Crystal record: HfTiMo2CN3 (P3m1)

HfTiMo2CN3 was modelled from Ti2Mo2CN3 (P3m1; itself made from MoN by substitution) by making a 1 + 1 superlattice of Ti and Hf (0001) planes.

Method
We optimised the atoms and lattice with plane-wave PBE in Quantum ESPRESSO, keeping the symmetry. For comparison we relaxed it with the machine-learned potential MACE-MPA-0 and PBEsol (VASP).

Computing times, on virtual CPUs of a shared server
Method | k-points | One run
PBE (Quantum ESPRESSO) | 15×15×4 | 2.7 min on 8 CPUs
PBEsol (VASP) | 15×15×4 | not given
r2SCAN (VASP) | 15×15×4 | not given
MACE-MPA-0 | n/a | under 1 s on 1 CPU
One run is the wall time to compute the 8-atom cell from scratch, at fixed geometry with those k-points, plus any analysis of its bands, orbitals and charges, which differs between methods.

A machine-learned potential finds that this structure, once disturbed, distorts and gains at least 8 meV per atom. The density of states is a broadened average over interpolated bands, and can be 20% or more from the value at the Fermi level itself. The formation energy's elemental references include diamond-cubic C.

Structure
data_HfTiMo2CN3
_symmetry_space_group_name_H-M 'P3m1'
_symmetry_Int_Tables_number 156
_cell_length_a 2.946
_cell_length_b 2.946
_cell_length_c 11.347
_cell_angle_alpha 90
_cell_angle_beta 90
_cell_angle_gamma 120
loop_
_atom_site_label
_atom_site_fract_x
_atom_site_fract_y
_atom_site_fract_z
C1 0.3333 0.6667 0.1133
N1 0.3333 0.6667 0.3852
N2 0.6667 0.3333 0.6307
N3 0.6667 0.3333 0.8677
Hf1 0 0 0.2508
Ti1 0 0 0.75
Mo1 0 0 0.5073
Mo2 0 0 0.995

Properties
Formation energy (eV/atom): PBE gives −0.673, MACE-MPA-0 gives −0.693, PBEsol gives −0.844
Volume per atom (Å³): PBE gives 10.66, MACE-MPA-0 gives 10.66, PBEsol gives 10.35
Bulk modulus (GPa): MACE-MPA-0 gives 303
Density of states within 0.4 eV of E_F (states/eV per atom): PBE gives 0.63, PBEsol gives 0.61

It has no band gap in PBE, and the states at the Fermi level are mainly Mo d and Ti d.

Stability
At 0 K, MACE-MPA-0 finds it unstable, with imaginary vibration in a supercell of 32 atoms (down to 66i cm⁻¹).